Relaxed structures: Mg3CdO4

Biaxial strain was applied to Mg3CdO4 in the (001) plane. Positive strain is tensile. The atoms and the rest of the lattice relaxed, so that the only stress is the imposed one.

Mg3CdO4 (Pm-3m), relaxed in BLYP (SIESTA):
{"group": "Pm-3m", "cell": {"a": 4.501}, "sites": [["Cd", "1a", 0, 0, 0], ["Mg", "3c", 0, 0.5, 0.5], ["O", "1b", 0.5, 0.5, 0.5], ["O", "3d", 0, 0, 0.5]]}

Mg3CdO4 (Pm-3m), -2% biaxial strain in the (001) plane, relaxed in PBEsol (VASP):
{"group": "P4/mmm", "cell": {"a": 4.308, "c": 4.47}, "sites": [["Cd", "1a", 0, 0, 0], ["Mg", "1c", 0.5, 0.5, 0], ["Mg", "2e", 0, 0.5, 0.5], ["O", "1b", 0, 0, 0.5], ["O", "1d", 0.5, 0.5, 0.5], ["O", "2f", 0, 0.5, 0]]}

Mg3CdO4 (Pm-3m), -2% biaxial strain in the (001) plane, relaxed in BLYP (SIESTA):
{"group": "P4/mmm", "cell": {"a": 4.411, "c": 4.58}, "sites": [["Cd", "1a", 0, 0, 0], ["Mg", "1c", 0.5, 0.5, 0], ["Mg", "2e", 0, 0.5, 0.5], ["O", "1b", 0, 0, 0.5], ["O", "1d", 0.5, 0.5, 0.5], ["O", "2f", 0, 0.5, 0]]}

Mg3CdO4 (Pm-3m), -1% biaxial strain in the (001) plane, relaxed in PBEsol (VASP):
{"group": "P4/mmm", "cell": {"a": 4.352, "c": 4.431}, "sites": [["Cd", "1a", 0, 0, 0], ["Mg", "1c", 0.5, 0.5, 0], ["Mg", "2e", 0, 0.5, 0.5], ["O", "1b", 0, 0, 0.5], ["O", "1d", 0.5, 0.5, 0.5], ["O", "2f", 0, 0.5, 0]]}

Mg3CdO4 (Pm-3m), -1% biaxial strain in the (001) plane, relaxed in BLYP (SIESTA):
{"group": "P4/mmm", "cell": {"a": 4.456, "c": 4.538}, "sites": [["Cd", "1a", 0, 0, 0], ["Mg", "1c", 0.5, 0.5, 0], ["Mg", "2e", 0, 0.5, 0.5], ["O", "1b", 0, 0, 0.5], ["O", "1d", 0.5, 0.5, 0.5], ["O", "2f", 0, 0.5, 0]]}

Mg3CdO4 (Pm-3m), +1% biaxial strain in the (001) plane, relaxed in PBEsol (VASP):
{"group": "P4/mmm", "cell": {"a": 4.439, "c": 4.361}, "sites": [["Cd", "1a", 0, 0, 0], ["Mg", "1c", 0.5, 0.5, 0], ["Mg", "2e", 0, 0.5, 0.5], ["O", "1b", 0, 0, 0.5], ["O", "1d", 0.5, 0.5, 0.5], ["O", "2f", 0, 0.5, 0]]}

Mg3CdO4 (Pm-3m), +1% biaxial strain in the (001) plane, relaxed in BLYP (SIESTA):
{"group": "P4/mmm", "cell": {"a": 4.546, "c": 4.465}, "sites": [["Cd", "1a", 0, 0, 0], ["Mg", "1c", 0.5, 0.5, 0], ["Mg", "2e", 0, 0.5, 0.5], ["O", "1b", 0, 0, 0.5], ["O", "1d", 0.5, 0.5, 0.5], ["O", "2f", 0, 0.5, 0]]}

Mg3CdO4 (Pm-3m), +2% biaxial strain in the (001) plane, relaxed in PBEsol (VASP):
{"group": "P4/mmm", "cell": {"a": 4.483, "c": 4.33}, "sites": [["Cd", "1a", 0, 0, 0], ["Mg", "1c", 0.5, 0.5, 0], ["Mg", "2e", 0, 0.5, 0.5], ["O", "1b", 0, 0, 0.5], ["O", "1d", 0.5, 0.5, 0.5], ["O", "2f", 0, 0.5, 0]]}

Mg3CdO4 (Pm-3m), +2% biaxial strain in the (001) plane, relaxed in PBE (GPAW):
{"group": "P4/mmm", "cell": {"a": 4.525, "c": 4.365}, "sites": [["Cd", "1a", 0, 0, 0], ["Mg", "1c", 0.5, 0.5, 0], ["Mg", "2e", 0, 0.5, 0.5], ["O", "1b", 0, 0, 0.5], ["O", "1d", 0.5, 0.5, 0.5], ["O", "2f", 0, 0.5, 0]]}

Mg3CdO4 (Pm-3m), +2% biaxial strain in the (001) plane, relaxed in BLYP (SIESTA):
{"group": "P4/mmm", "cell": {"a": 4.591, "c": 4.429}, "sites": [["Cd", "1a", 0, 0, 0], ["Mg", "1c", 0.5, 0.5, 0], ["Mg", "2e", 0, 0.5, 0.5], ["O", "1b", 0, 0, 0.5], ["O", "1d", 0.5, 0.5, 0.5], ["O", "2f", 0, 0.5, 0]]}

Mg3CdO4 (Pm-3m), +2% biaxial strain in the (001) plane, other dimensions held, relaxed in PBEsol (VASP):
{"group": "P4/mmm", "cell": {"a": 4.483, "c": 4.395}, "sites": [["Cd", "1a", 0, 0, 0], ["Mg", "1c", 0.5, 0.5, 0], ["Mg", "2e", 0, 0.5, 0.5], ["O", "1b", 0, 0, 0.5], ["O", "1d", 0.5, 0.5, 0.5], ["O", "2f", 0, 0.5, 0]]}

Mg3CdO4 (Pm-3m), +2% biaxial strain in the (001) plane, other dimensions held, relaxed in BLYP (SIESTA):
{"group": "P4/mmm", "cell": {"a": 4.591, "c": 4.501}, "sites": [["Cd", "1a", 0, 0, 0], ["Mg", "1c", 0.5, 0.5, 0], ["Mg", "2e", 0, 0.5, 0.5], ["O", "1b", 0, 0, 0.5], ["O", "1d", 0.5, 0.5, 0.5], ["O", "2f", 0, 0.5, 0]]}
